Relaxed structures: YB2

Films of YB2 with (10-11) faces were cut to different thicknesses. Each has the bulk's composition, and bare surfaces. The in-plane lattice was held at the bulk's, and all atoms relaxed.

YB2 (P6/mmm), relaxed in r2SCAN+D3(BJ):
{"group": "P6/mmm", "cell": {"a": 3.287, "c": 3.849}, "sites": [["B", "2d", "1/3", "2/3", 0.5], ["Y", "1a", 0, 0, 0]]}

The (10-11) surface of YB2 (P6/mmm), 6.8 Å film, relaxed in r2SCAN:
9
Lattice="3.3007 0 0 -1.6503 4.8054 0 0 0 18.3138" pbc="T T F"
B 0 3.805 6.747
Y 1.65 1.668 6.768
B 1.65 4.35 7.239
B 0 0.762 8.796
Y 0 3.413 9.157
B 1.65 1.259 9.517
B 1.65 2.477 11.075
Y 0 0.353 11.546
B 0 3.022 11.566

The (10-11) surface of YB2 (P6/mmm), 6.8 Å film, relaxed in PBEsol:
9
Lattice="3.2746 0 0 -1.6373 4.7585 0 0 0 18.3138" pbc="T T F"
Y 1.637 1.651 6.802
B 0 3.78 6.778
B 1.637 4.31 7.263
B 0 0.754 8.796
Y 0 3.38 9.157
B 1.637 1.247 9.518
B 1.637 2.45 11.051
Y 0 0.351 11.511
B 0 2.981 11.536

The (10-11) surface of YB2 (P6/mmm), 6.8 Å film, relaxed in r2SCAN+D3(BJ):
9
Lattice="3.2873 0 0 -1.6436 4.787 0 0 0 18.3138" pbc="T T F"
Y 1.644 1.662 6.765
B 0 3.789 6.75
B 1.644 4.333 7.243
B 0 0.76 8.798
Y 0 3.4 9.157
B 1.644 1.254 9.516
B 1.644 2.468 11.071
Y 0 0.352 11.549
B 0 3.012 11.564

The (10-11) surface of YB2 (P6/mmm), 11.4 Å film, relaxed in r2SCAN:
15
Lattice="3.3007 0 0 -1.6503 4.8054 0 0 0 22.8684" pbc="T T F"
Y 1.65 1.701 6.737
B 0 3.836 6.764
B 1.65 4.385 7.249
B 0 0.795 8.752
Y 0 3.408 9.185
B 1.65 1.321 9.497
B 1.65 2.44 11.052
Y 0 0.315 11.434
B 0 2.995 11.817
B 0 4.114 13.371
Y 1.65 2.027 13.683
B 1.65 4.64 14.116
B 0 1.05 15.619
B 1.65 1.599 16.105
Y 0 3.734 16.132

The (10-11) surface of YB2 (P6/mmm), 11.4 Å film, relaxed in PBEsol:
15
Lattice="3.2746 0 0 -1.6373 4.7585 0 0 0 22.8684" pbc="T T F"
Y 1.637 1.677 6.795
B 0 3.808 6.816
B 1.637 4.339 7.287
B 0 0.789 8.774
Y 0 3.374 9.207
B 1.637 1.31 9.513
B 1.637 2.415 11.056
Y 0 0.312 11.434
B 0 2.967 11.813
B 0 4.072 13.355
Y 1.637 2.008 13.661
B 1.637 4.593 14.094
B 0 1.043 15.582
B 1.637 1.574 16.052
Y 0 3.705 16.073

The (10-11) surface of YB2 (P6/mmm), 11.4 Å film, relaxed in r2SCAN+D3(BJ):
15
Lattice="3.2873 0 0 -1.6436 4.787 0 0 0 22.8684" pbc="T T F"
Y 1.644 1.694 6.743
B 0 3.819 6.774
B 1.644 4.367 7.261
B 0 0.792 8.76
Y 0 3.396 9.192
B 1.644 1.315 9.502
B 1.644 2.431 11.053
Y 0 0.314 11.434
B 0 2.983 11.815
B 0 4.099 13.366
Y 1.644 2.018 13.676
B 1.644 4.622 14.109
B 0 1.047 15.608
B 1.644 1.595 16.095
Y 0 3.72 16.125

The (10-11) surface of YB2 (P6/mmm), 15.9 Å film, relaxed in r2SCAN:
21
Lattice="3.3007 0 0 -1.6503 4.8054 0 0 0 27.4231" pbc="T T F"
Y 1.65 1.713 6.719
B 0 3.853 6.747
B 1.65 4.396 7.227
B 0 0.807 8.732
Y 0 3.416 9.172
B 1.65 1.331 9.475
B 1.65 2.452 11.046
Y 0 0.335 11.394
B 0 3.007 11.813
B 0 4.143 13.332
Y 1.65 2.022 13.712
B 1.65 4.705 14.091
B 0 1.036 15.61
Y 0 3.708 16.029
B 1.65 1.591 16.378
B 1.65 2.712 17.948
Y 0 0.627 18.251
B 0 3.236 18.692
B 0 4.452 20.197
B 0 0.19 20.676
Y 1.65 2.33 20.704

The (10-11) surface of YB2 (P6/mmm), 15.9 Å film, relaxed in PBEsol:
21
Lattice="3.2746 0 0 -1.6373 4.7585 0 0 0 27.4231" pbc="T T F"
Y 1.637 1.683 6.796
B 0 3.816 6.819
B 1.637 4.344 7.287
B 0 0.795 8.774
Y 0 3.376 9.214
B 1.637 1.315 9.512
B 1.637 2.419 11.069
Y 0 0.325 11.416
B 0 2.973 11.83
B 0 4.101 13.334
Y 1.637 2.002 13.712
B 1.637 4.661 14.089
B 0 1.031 15.593
Y 0 3.678 16.007
B 1.637 1.585 16.354
B 1.637 2.689 17.911
Y 0 0.628 18.209
B 0 3.209 18.649
B 0 4.419 20.136
B 0 0.188 20.604
Y 1.637 2.32 20.627

The (10-11) surface of YB2 (P6/mmm), 15.9 Å film, relaxed in r2SCAN+D3(BJ):
21
Lattice="3.2873 0 0 -1.6436 4.787 0 0 0 27.4231" pbc="T T F"
Y 1.644 1.707 6.735
B 0 3.837 6.765
B 1.644 4.379 7.247
B 0 0.805 8.747
Y 0 3.405 9.187
B 1.644 1.327 9.489
B 1.644 2.443 11.055
Y 0 0.333 11.403
B 0 2.996 11.819
B 0 4.127 13.333
Y 1.644 2.014 13.712
B 1.644 4.687 14.09
B 0 1.032 15.604
Y 0 3.695 16.02
B 1.644 1.585 16.369
B 1.644 2.701 17.934
Y 0 0.623 18.236
B 0 3.222 18.676
B 0 4.435 20.176
B 0 0.191 20.658
Y 1.644 2.321 20.688

The (10-11) surface of YB2 (P6/mmm), 20.5 Å film, relaxed in r2SCAN:
27
Lattice="3.3007 0 0 -1.6503 4.8054 0 0 0 31.9777" pbc="T T F"
Y 1.65 1.722 6.698
B 0 3.863 6.727
B 1.65 4.406 7.207
B 0 0.817 8.712
Y 0 3.426 9.15
B 1.65 1.341 9.455
B 1.65 2.462 11.025
Y 0 0.343 11.376
B 0 3.017 11.791
B 0 4.152 13.31
Y 1.65 2.033 13.696
B 1.65 4.717 14.073
B 0 1.041 15.604
Y 0 3.728 15.989
B 1.65 1.611 16.374
B 1.65 2.74 17.904
Y 0 0.618 18.281
B 0 3.304 18.668
B 0 4.439 20.187
Y 1.65 2.308 20.602
B 0 0.19 20.952
B 0 1.31 22.522
Y 0 4.031 22.827
B 1.65 1.835 23.266
B 1.65 3.051 24.771
Y 0 0.929 25.279
B 0 3.594 25.251

The (10-11) surface of YB2 (P6/mmm), 20.5 Å film, relaxed in PBEsol:
27
Lattice="3.2746 0 0 -1.6373 4.7585 0 0 0 31.9777" pbc="T T F"
Y 1.637 1.692 6.796
B 0 3.826 6.82
B 1.637 4.353 7.287
B 0 0.804 8.775
Y 0 3.385 9.213
B 1.637 1.324 9.512
B 1.637 2.427 11.069
Y 0 0.332 11.419
B 0 2.98 11.828
B 0 4.107 13.332
Y 1.637 2.01 13.717
B 1.637 4.669 14.091
B 0 1.029 15.607
Y 0 3.692 15.989
B 1.637 1.597 16.371
B 1.637 2.715 17.887
Y 0 0.616 18.261
B 0 3.276 18.646
B 0 4.403 20.149
Y 1.637 2.293 20.559
B 0 0.198 20.909
B 0 1.301 22.466
Y 0 3.999 22.765
B 1.637 1.821 23.203
B 1.637 3.031 24.691
Y 0 0.933 25.181
B 0 3.558 25.158

The (10-11) surface of YB2 (P6/mmm), 20.5 Å film, relaxed in r2SCAN+D3(BJ):
27
Lattice="3.2873 0 0 -1.6436 4.787 0 0 0 31.9777" pbc="T T F"
Y 1.644 1.715 6.723
B 0 3.846 6.754
B 1.644 4.388 7.235
B 0 0.814 8.736
Y 0 3.414 9.174
B 1.644 1.336 9.478
B 1.644 2.452 11.043
Y 0 0.341 11.394
B 0 3.006 11.806
B 0 4.137 13.32
Y 1.644 2.025 13.705
B 1.644 4.699 14.08
B 0 1.037 15.606
Y 0 3.714 15.989
B 1.644 1.604 16.372
B 1.644 2.729 17.898
Y 0 0.616 18.273
B 0 3.292 18.658
B 0 4.423 20.172
Y 1.644 2.3 20.584
B 0 0.189 20.935
B 0 1.305 22.5
Y 0 4.014 22.804
B 1.644 1.827 23.241
B 1.644 3.04 24.742
B 0 3.582 25.224
Y 0 0.926 25.255
